Relaxed structures: PtCu3

In PtCu3, one Cu atom in 24 was replaced by Pb or Bi. All runs used one cell of 32 atoms, in which the atoms and the lattice relaxed.

Pb substituting for Cu in PtCu3 (Pm-3m), 1 in 24, relaxed in r2SCAN:
{"group": "P4/mmm", "cell": {"a": 7.44, "c": 7.443}, "sites": [["Cu", "1b", 0, 0, 0.5], ["Cu", "1c", 0.5, 0.5, 0], ["Cu", "1d", 0.5, 0.5, 0.5], ["Cu", "2e", 0, 0.5, 0.5], ["Cu", "2f", 0, 0.5, 0], ["Cu", "8s", 0, 0.2634, 0.2588], ["Cu", "8t", 0.2531, 0.5, 0.2527], ["Pb", "1a", 0, 0, 0], ["Pt", "4j", 0.2575, 0.2575, 0], ["Pt", "4k", 0.2516, 0.2516, 0.5]]}

Pb substituting for Cu in PtCu3 (Pm-3m), 1 in 24, relaxed in PBEsol:
{"group": "P4/mmm", "cell": {"a": 7.406, "c": 7.406}, "sites": [["Cu", "1b", 0, 0, 0.5], ["Cu", "1c", 0.5, 0.5, 0], ["Cu", "1d", 0.5, 0.5, 0.5], ["Cu", "2e", 0, 0.5, 0.5], ["Cu", "2f", 0, 0.5, 0], ["Cu", "8s", 0, 0.2629, 0.2583], ["Cu", "8t", 0.2531, 0.5, 0.2528], ["Pb", "1a", 0, 0, 0], ["Pt", "4j", 0.2575, 0.2575, 0], ["Pt", "4k", 0.2515, 0.2515, 0.5]]}

Pb substituting for Cu in PtCu3 (Pm-3m), 1 in 24, relaxed in HSE06:
{"group": "P4/mmm", "cell": {"a": 7.488, "c": 7.503}, "sites": [["Cu", "1b", 0, 0, 0.5], ["Cu", "1c", 0.5, 0.5, 0], ["Cu", "1d", 0.5, 0.5, 0.5], ["Cu", "2e", 0, 0.5, 0.5], ["Cu", "2f", 0, 0.5, 0], ["Cu", "8s", 0, 0.2616, 0.2594], ["Cu", "8t", 0.2533, 0.5, 0.2519], ["Pb", "1a", 0, 0, 0], ["Pt", "4j", 0.2559, 0.2559, 0], ["Pt", "4k", 0.2524, 0.2524, 0.5]]}

Bi substituting for Cu in PtCu3 (Pm-3m), 1 in 24, relaxed in r2SCAN:
{"group": "P4/mmm", "cell": {"a": 7.448, "c": 7.454}, "sites": [["Bi", "1a", 0, 0, 0], ["Cu", "1b", 0, 0, 0.5], ["Cu", "1c", 0.5, 0.5, 0], ["Cu", "1d", 0.5, 0.5, 0.5], ["Cu", "2e", 0, 0.5, 0.5], ["Cu", "2f", 0, 0.5, 0], ["Cu", "8s", 0, 0.2647, 0.2602], ["Cu", "8t", 0.2532, 0.5, 0.2527], ["Pt", "4j", 0.2577, 0.2577, 0], ["Pt", "4k", 0.252, 0.252, 0.5]]}

Bi substituting for Cu in PtCu3 (Pm-3m), 1 in 24, relaxed in PBEsol:
{"group": "P4/mmm", "cell": {"a": 7.414, "c": 7.414}, "sites": [["Bi", "1a", 0, 0, 0], ["Cu", "1b", 0, 0, 0.5], ["Cu", "1c", 0.5, 0.5, 0], ["Cu", "1d", 0.5, 0.5, 0.5], ["Cu", "2e", 0, 0.5, 0.5], ["Cu", "2f", 0, 0.5, 0], ["Cu", "8s", 0, 0.2642, 0.2597], ["Cu", "8t", 0.2531, 0.5, 0.2527], ["Pt", "4j", 0.2576, 0.2576, 0], ["Pt", "4k", 0.2519, 0.2519, 0.5]]}

Bi substituting for Cu in PtCu3 (Pm-3m), 1 in 24, relaxed in HSE06:
{"group": "P4/mmm", "cell": {"a": 7.478, "c": 7.543}, "sites": [["Bi", "1a", 0, 0, 0], ["Cu", "1b", 0, 0, 0.5], ["Cu", "1c", 0.5, 0.5, 0], ["Cu", "1d", 0.5, 0.5, 0.5], ["Cu", "2e", 0, 0.5, 0.5], ["Cu", "2f", 0, 0.5, 0], ["Cu", "8s", 0, 0.2625, 0.261], ["Cu", "8t", 0.2533, 0.5, 0.2516], ["Pt", "4j", 0.2559, 0.2559, 0], ["Pt", "4k", 0.253, 0.253, 0.5]]}
